Relaxed structures: Ag3Ga2Al6

In Ag3Ga2Al6, one Al atom in 24 (next to 9 Al and 3 Ga) was replaced by Si, In or Pb. All runs used one cell of 44 atoms, in which the atoms and the lattice relaxed.

Ag3Ga2Al6 (R-3m), relaxed in r2SCAN:
{"group": "R-3m", "cell": {"a": 2.924, "c": 73.274}, "sites": [["Ag", "3a", 0, 0, 0], ["Ag", "6c", 0, 0, 0.2726], ["Al", "6c", 0, 0, 0.0908], ["Al", "6c", 0, 0, 0.1821], ["Al", "6c", 0, 0, 0.3637], ["Ga", "6c", 0, 0, 0.4541]]}

Ag3Ga2Al6 (R-3m), relaxed in PBEsol:
{"group": "R-3m", "cell": {"a": 2.927, "c": 72.84}, "sites": [["Ag", "3a", 0, 0, 0], ["Ag", "6c", 0, 0, 0.2731], ["Al", "6c", 0, 0, 0.0901], ["Al", "6c", 0, 0, 0.1823], ["Al", "6c", 0, 0, 0.3634], ["Ga", "6c", 0, 0, 0.4536]]}

Si substituting for Al (next to 9 Al and 3 Ga) in Ag3Ga2Al6 (R-3m), 1 in 24, relaxed in r2SCAN:
{"group": "R3m", "cell": {"a": 5.84, "c": 73.31}, "sites": [["Ag", "3a", 0, 0, 0.2275], ["Ag", "3a", 0, 0, 0.5001], ["Ag", "3a", 0, 0, 0.7728], ["Ag", "9b", 0, 0.5, 0.5001], ["Ag", "9b", 0.0001, 0.5, 0.2275], ["Ag", "9b", 0.1668, 0.3336, 0.1061], ["Al", "3a", 0, 0, 0.1364], ["Al", "3a", 0, 0, 0.3177], ["Al", "3a", 0, 0, 0.4091], ["Al", "3a", 0, 0, 0.591], ["Al", "3a", 0, 0, 0.8638], ["Al", "9b", 0.0001, 0.5001, 0.8638], ["Al", "9b", 0.0003, 0.5001, 0.1364], ["Al", "9b", 0.0003, 0.5001, 0.4093], ["Al", "9b", 0.0004, 0.5002, 0.5909], ["Al", "9b", 0.1677, 0.3354, 0.6511], ["Al", "9b", 0.1684, 0.3369, 0.0155], ["Ga", "3a", 0, 0, 0.0456], ["Ga", "3a", 0, 0, 0.9541], ["Ga", "9b", 0.0013, 0.5006, 0.9542], ["Ga", "9b", 0.1691, 0.3382, 0.3791], ["Si", "3a", 0, 0, 0.6799]]}

Si substituting for Al (next to 9 Al and 3 Ga) in Ag3Ga2Al6 (R-3m), 1 in 24, relaxed in PBEsol:
{"group": "R3m", "cell": {"a": 5.845, "c": 72.918}, "sites": [["Ag", "3a", 0, 0, 0.227], ["Ag", "3a", 0, 0, 0.5001], ["Ag", "3a", 0, 0, 0.7733], ["Ag", "9b", 0, 0.5, 0.5001], ["Ag", "9b", 0.0001, 0.5, 0.227], ["Ag", "9b", 0.1668, 0.3336, 0.1065], ["Al", "3a", 0, 0, 0.1366], ["Al", "3a", 0, 0, 0.3175], ["Al", "3a", 0, 0, 0.4098], ["Al", "3a", 0, 0, 0.5903], ["Al", "3a", 0, 0, 0.8635], ["Al", "9b", 0.0002, 0.5001, 0.8635], ["Al", "9b", 0.0003, 0.5002, 0.5901], ["Al", "9b", 0.0004, 0.5002, 0.41], ["Al", "9b", 0.0004, 0.5002, 0.1367], ["Al", "9b", 0.1669, 0.3337, 0.6509], ["Al", "9b", 0.1678, 0.3357, 0.0156], ["Ga", "3a", 0, 0, 0.0462], ["Ga", "3a", 0, 0, 0.9536], ["Ga", "9b", 0.001, 0.5005, 0.9536], ["Ga", "9b", 0.1687, 0.3374, 0.3796], ["Si", "3a", 0, 0, 0.6808]]}

In substituting for Al (next to 9 Al and 3 Ga) in Ag3Ga2Al6 (R-3m), 1 in 24, relaxed in r2SCAN:
{"group": "R3m", "cell": {"a": 5.879, "c": 73.541}, "sites": [["Ag", "3a", 0, 0, 0.0001], ["Ag", "3a", 0, 0, 0.273], ["Ag", "3a", 0, 0, 0.7269], ["Ag", "9b", 0.0001, 0.5, 0.0001], ["Ag", "9b", 0.0008, 0.5004, 0.2733], ["Ag", "9b", 0.1667, 0.3334, 0.0604], ["Al", "3a", 0, 0, 0.0903], ["Al", "3a", 0, 0, 0.3636], ["Al", "3a", 0, 0, 0.6367], ["Al", "3a", 0, 0, 0.8177], ["Al", "3a", 0, 0, 0.9106], ["Al", "9b", 0.0003, 0.5002, 0.1821], ["Al", "9b", 0.1667, 0.3335, 0.6969], ["Al", "9b", 0.1669, 0.3338, 0.97], ["Al", "9b", 0.1671, 0.3343, 0.4234], ["Al", "9b", 0.1675, 0.335, 0.2431], ["Al", "9b", 0.1708, 0.3416, 0.1499], ["Ga", "3a", 0, 0, 0.4529], ["Ga", "3a", 0, 0, 0.5462], ["Ga", "9b", 0.0014, 0.5007, 0.4535], ["Ga", "9b", 0.0122, 0.5061, 0.5472], ["In", "3a", 0, 0, 0.1823]]}

In substituting for Al (next to 9 Al and 3 Ga) in Ag3Ga2Al6 (R-3m), 1 in 24, relaxed in PBEsol:
{"group": "R3m", "cell": {"a": 5.884, "c": 73.093}, "sites": [["Ag", "3a", 0, 0, 0.2264], ["Ag", "3a", 0, 0, 0.5001], ["Ag", "3a", 0, 0, 0.7735], ["Ag", "9b", 0.0001, 0.5, 0.5001], ["Ag", "9b", 0.0008, 0.5004, 0.7737], ["Ag", "9b", 0.1667, 0.3334, 0.5599], ["Al", "3a", 0, 0, 0.1369], ["Al", "3a", 0, 0, 0.3175], ["Al", "3a", 0, 0, 0.4112], ["Al", "3a", 0, 0, 0.5896], ["Al", "3a", 0, 0, 0.8633], ["Al", "9b", 0.0002, 0.5001, 0.6824], ["Al", "9b", 0.1668, 0.3336, 0.1966], ["Al", "9b", 0.1669, 0.3337, 0.4702], ["Al", "9b", 0.1671, 0.3343, 0.9228], ["Al", "9b", 0.1675, 0.335, 0.7438], ["Al", "9b", 0.1707, 0.3414, 0.6498], ["Ga", "3a", 0, 0, 0.0467], ["Ga", "3a", 0, 0, 0.9524], ["Ga", "9b", 0.0016, 0.5008, 0.953], ["Ga", "9b", 0.0106, 0.5053, 0.0476], ["In", "3a", 0, 0, 0.6824]]}

Pb substituting for Al (next to 9 Al and 3 Ga) in Ag3Ga2Al6 (R-3m), 1 in 24, relaxed in r2SCAN:
{"group": "R3m", "cell": {"a": 5.9, "c": 73.861}, "sites": [["Ag", "3a", 0, 0, 0.2734], ["Ag", "3a", 0, 0, 0.7265], ["Ag", "3a", 0, 0, 0.9997], ["Ag", "9b", 0.1667, 0.3334, 0.3331], ["Ag", "9b", 0.1667, 0.3334, 0.6066], ["Ag", "9b", 0.1674, 0.3347, 0.0594], ["Al", "3a", 0, 0, 0.0882], ["Al", "3a", 0, 0, 0.1829], ["Al", "3a", 0, 0, 0.3629], ["Al", "3a", 0, 0, 0.6365], ["Al", "3a", 0, 0, 0.9102], ["Al", "9b", 0.0002, 0.5001, 0.8182], ["Al", "9b", 0.0004, 0.5002, 0.363], ["Al", "9b", 0.0008, 0.5004, 0.9105], ["Al", "9b", 0.0023, 0.5012, 0.0895], ["Al", "9b", 0.01, 0.505, 0.1846], ["Al", "9b", 0.1668, 0.3336, 0.9698], ["Ga", "3a", 0, 0, 0.4536], ["Ga", "3a", 0, 0, 0.548], ["Ga", "9b", 0.1682, 0.3365, 0.8807], ["Ga", "9b", 0.1759, 0.3519, 0.7848], ["Pb", "3a", 0, 0, 0.8172]]}

Pb substituting for Al (next to 9 Al and 3 Ga) in Ag3Ga2Al6 (R-3m), 1 in 24, relaxed in PBEsol:
{"group": "R3m", "cell": {"a": 5.902, "c": 73.479}, "sites": [["Ag", "3a", 0, 0, 0.0003], ["Ag", "3a", 0, 0, 0.274], ["Ag", "3a", 0, 0, 0.7261], ["Ag", "9b", 0.0001, 0.5001, 0.0003], ["Ag", "9b", 0.0001, 0.5001, 0.7262], ["Ag", "9b", 0.0014, 0.5007, 0.2744], ["Al", "3a", 0, 0, 0.0891], ["Al", "3a", 0, 0, 0.3632], ["Al", "3a", 0, 0, 0.6374], ["Al", "3a", 0, 0, 0.817], ["Al", "3a", 0, 0, 0.9124], ["Al", "9b", 0.0001, 0.5, 0.3632], ["Al", "9b", 0.1669, 0.3338, 0.5155], ["Al", "9b", 0.1669, 0.3339, 0.9706], ["Al", "9b", 0.1672, 0.3344, 0.4221], ["Al", "9b", 0.1679, 0.3357, 0.2445], ["Al", "9b", 0.1716, 0.3431, 0.1486], ["Ga", "3a", 0, 0, 0.4515], ["Ga", "3a", 0, 0, 0.5469], ["Ga", "9b", 0.0033, 0.5016, 0.4522], ["Ga", "9b", 0.016, 0.508, 0.5489], ["Pb", "3a", 0, 0, 0.1829]]}
